Computed properties of SrPbBi4O8 (Amm2)

This crystal was modelled from SrLa2O4 (Cmcm) by replacing 50% of the Sr by Pb in an ordered pattern, then replacing La by Bi.

We optimised the atoms and lattice with plane-wave PBE, keeping the symmetry. We then ran the hybrid HSE06 on the result. For comparison we relaxed it with the machine-learned potential MACE-MPA-0.

Computing times, on virtual CPUs of a shared Intel Xeon (Granite Rapids) server
Method | k-points | One run
PBE | 7×7×2 | 41 s on 2 CPUs
r2SCAN | 7×7×2 | 2 min on 1 CPU
HSE06 | 4×4×1 | 6.2 min on 1 CPU
MACE-MPA-0 | n/a | under 1 s on 1 CPU
One run is the wall time to compute the 14-atom cell from scratch, at fixed geometry with those k-points, plus any analysis of its bands, orbitals and charges, which differs between methods.

A machine-learned potential finds that this structure, once disturbed, distorts and gains at least 38 meV per atom. Spin-orbit coupling is left out of the properties listed below, though the crystal holds Bi and Pb. In PBE, the valence edge lies off the points of symmetry and was only roughly located, which at times puts the hole mass 10% or more off.

The crystal is orthorhombic (Amm2). Its primitive cell in fractional coordinates:
a, b, c = 6.086, 6.086, 11.782 Å; α, β, γ = 90°, 90°, 146.41°
O 0.0056 0.9944 0.9738
O 0.0056 0.9944 0.5262
O 0.5271 0.4729 0.25
O 0.7273 0.2727 0.6156
O 0.7273 0.2727 0.8844
O 0.4575 0.5425 0.75
O 0.2606 0.7394 0.3973
O 0.2606 0.7394 0.1027
Pb 0.8928 0.1072 0.25
Sr 0.1121 0.8879 0.75
Bi 0.6383 0.3617 0.4361
Bi 0.6383 0.3617 0.0639
Bi 0.3734 0.6266 0.5788
Bi 0.3734 0.6266 0.9212

Sr has 8 O at 2.52 to 2.91 Å; Bi has 6 O at 2.24 to 2.57 Å.

Property | Method and value
Band gap (eV) | PBE gives 1.02, HSE06 gives 1.75
Formation energy (eV/atom) | PBE gives −1.330, MACE-MPA-0 gives −1.527
Volume per atom (Å³) | PBE gives 17.25, MACE-MPA-0 gives 17.47
Harmonic-mean electron mass (m_e) | PBE gives 0.540
Harmonic-mean hole mass (m_e) | PBE gives 1.03

In PBE the gap is indirect; the valence edge is mainly O p and Bi s.

At 0 K, MACE-MPA-0 finds it unstable, with imaginary vibration at the zone centre (down to 66i cm⁻¹).